Relaxed structures: Mg3In2SiO8

In Mg3In2SiO8, one O atom in 16 (site 3 of 8) was replaced by F or Br. All runs used one cell of 28 atoms, in which the atoms and the lattice relaxed.

Mg3In2SiO8 (P1), relaxed in r2SCAN (VASP):
28
Lattice="0.0005 6.5516 -0.0001 0.6292 3.2759 -5.7643 -8.3892 -1.6385 0.0193" pbc="T T T"
In -7.658 4.914 -5.723
O -4.67 4.913 -5.658
In -7.658 8.19 -5.723
O -4.67 8.189 -5.658
Mg -2.418 4.913 -5.114
Mg -2.418 8.189 -5.114
O -0.465 4.914 -4.973
O -0.464 8.19 -4.973
O -6.905 1.638 -3.71
O -6.905 4.914 -3.71
Mg -4.971 1.638 -3.437
Mg -4.971 4.913 -3.437
O -2.988 1.637 -3.279
O -2.988 4.913 -3.279
In -8.049 3.276 -2.881
In -8.049 6.552 -2.881
O -5.009 3.276 -2.307
O -5.008 6.551 -2.307
Mg -2.744 3.275 -2.25
Mg -2.743 6.551 -2.25
O -0.75 3.276 -1.964
O -0.75 6.552 -1.964
O -7.007 0 -0.754
O -7.006 3.276 -0.754
Si -5.25 0 -0.676
Si -5.25 3.275 -0.676
O -3.508 -0.001 -0.353
O -3.508 3.275 -0.353

Mg3In2SiO8 (started in P1), relaxed in PBEsol (Quantum ESPRESSO) (doubtful: it relaxed to a cell whose proportions differ from the given one's by over 8%):
{"group": "Cm", "cell": {"a": 16.808, "b": 3.276, "c": 5.796, "beta": 96.33}, "sites": [["In", "2a", 0.0016, 0.5, 0.4969], ["In", "2a", 0.0064, 0, 0.0041], ["Mg", "2a", 0.1811, 0, 0.4004], ["Mg", "2a", 0.3223, 0.5, 0.6089], ["Mg", "2a", 0.323, 0, 0.1118], ["O", "2a", 0.0636, 0, 0.3534], ["O", "2a", 0.0769, 0.5, 0.8665], ["O", "2a", 0.1843, 0, 0.0173], ["O", "2a", 0.1859, 0.5, 0.597], ["O", "2a", 0.2883, 0.5, 0.9373], ["O", "2a", 0.3006, 0, 0.43], ["O", "2a", 0.4406, 0, 0.1368], ["O", "2a", 0.4432, 0.5, 0.6591], ["Si", "2a", 0.1823, 0.5, 0.8807]]}

F substituting for O (site 3 of 8) in Mg3In2SiO8 (P1), 1 in 16, relaxed in r2SCAN (VASP):
28
Lattice="0.0336 6.8067 -0.0745 0.6679 3.4704 -5.8231 -8.4049 -1.7418 0.0677" pbc="T T T"
O -5.145 7.752 -5.676
Mg -2.39 4.985 -5.249
Mg -2.302 8.499 -5.233
O -0.364 8.492 -5.162
O -0.456 4.991 -5.141
F -4.914 3.273 -4.789
O -6.968 5.002 -3.848
O -7.015 1.639 -3.692
Mg -5.047 1.625 -3.597
Mg -5.036 4.952 -3.502
O -3.031 1.603 -3.361
O -3.018 5.012 -3.423
In 0.244 5.044 -3.06
In -8.014 6.696 -2.985
Mg -2.746 3.316 -2.433
O -5.023 6.74 -2.435
Mg -2.807 6.71 -2.42
O -5.054 3.342 -2.315
O -0.788 3.294 -2.078
O -0.752 6.744 -2.089
O -7.056 -0.139 -0.86
Si -5.346 0.11 -0.719
Si -4.985 3.24 -0.724
O -3.639 -0.201 -0.389
O -3.351 3.323 -0.4
O -5.345 1.727 -0.237
In -0.052 3.227 -0.073
In -8.181 4.926 -0.039

F substituting for O (site 3 of 8) in Mg3In2SiO8 (P1), 1 in 16, relaxed in PBEsol (VASP) (doubtful: it relaxed to a cell whose proportions differ from the given one's by over 8%):
28
Lattice="0.0357 6.8184 -0.0746 0.6707 3.4764 -5.842 -8.41 -1.7474 0.0699" pbc="T T T"
O -5.168 7.782 -5.712
Mg -2.4 4.999 -5.264
O -0.458 4.997 -5.163
Mg -2.289 8.517 -5.248
O -0.34 8.505 -5.187
F -4.909 3.272 -4.801
O -6.977 5.004 -3.857
O -7.022 1.64 -3.704
Mg -5.049 1.62 -3.602
Mg -5.038 4.962 -3.511
O -3.025 1.599 -3.37
O -3.016 5.02 -3.428
In 0.236 5.051 -3.086
In -8.013 6.705 -2.993
Mg -2.739 3.319 -2.438
O -5.025 6.749 -2.442
Mg -2.794 6.718 -2.42
O -5.061 3.336 -2.333
O -0.771 3.309 -2.079
O -0.731 6.744 -2.087
O -7.068 -0.137 -0.859
Si -5.349 0.101 -0.716
Si -4.996 3.248 -0.731
O -3.635 -0.2 -0.391
O -3.355 3.335 -0.4
O -5.353 1.73 -0.222
In -0.052 3.223 -0.068
In -8.184 4.94 -0.033

Br substituting for O (site 3 of 8) in Mg3In2SiO8 (P1), 1 in 16, relaxed in r2SCAN (VASP):
28
Lattice="-0.0014 7.3039 0.0118 0.7588 3.6418 -5.8545 -8.324 -1.8239 0.2138" pbc="T T T"
Br -5.067 9.129 -5.673
In 0.427 3.649 -5.643
In -7.463 5.471 -5.581
Mg -2.288 5.547 -5.083
O -0.345 5.546 -5.01
Mg -2.254 9.09 -5.041
O -0.306 9.05 -4.975
O -6.91 1.833 -3.486
O -6.774 5.456 -3.524
Mg -4.924 1.814 -3.199
O -2.89 1.809 -3.192
O -2.919 5.486 -3.229
Mg -4.888 5.473 -3.117
In -7.929 0.014 -2.632
In -7.927 3.641 -2.636
O -4.785 3.6 -2.337
Mg -2.649 3.664 -2.308
O -4.79 7.334 -2.329
Mg -2.628 7.281 -2.286
O -0.73 3.667 -1.932
O -0.631 7.293 -1.894
Si -5.086 0.28 -0.746
O -6.771 0.415 -0.749
O -6.77 3.247 -0.726
Si -5.101 3.344 -0.746
O -3.491 -0.152 -0.2
O -4.824 1.811 -0.157
O -3.543 3.787 -0.172

Br substituting for O (site 3 of 8) in Mg3In2SiO8 (P1), 1 in 16, relaxed in PBEsol (Quantum ESPRESSO) (doubtful: it relaxed to a cell whose proportions differ from the given one's by over 8%):
28
Lattice="-0.0009 7.2598 0.0103 0.7486 3.621 -5.8336 -8.3602 -1.8135 0.1939" pbc="T T T"
In 0.421 3.63 -5.633
In -7.505 5.437 -5.588
Mg -2.304 5.495 -5.059
O -0.348 5.514 -4.989
Mg -2.267 9.035 -5.046
O -0.311 8.997 -4.971
O -6.945 1.819 -3.522
O -6.815 5.431 -3.537
Mg -4.951 1.804 -3.225
O -2.91 1.798 -3.203
Mg -4.909 5.442 -3.155
O -2.927 5.454 -3.196
In -7.957 0.012 -2.653
In -7.959 3.618 -2.654
O -4.82 3.565 -2.341
Mg -2.657 3.635 -2.285
Mg -2.635 7.247 -2.272
O -4.818 7.307 -2.325
O -0.719 3.634 -1.937
O -0.622 7.257 -1.894
O -6.818 0.405 -0.77
O -6.821 3.226 -0.762
Si -5.123 0.294 -0.735
Si -5.137 3.318 -0.741
O -3.505 -0.115 -0.206
O -3.546 3.736 -0.202
O -4.921 1.806 -0.025
Br -5.853 5.446 0.132
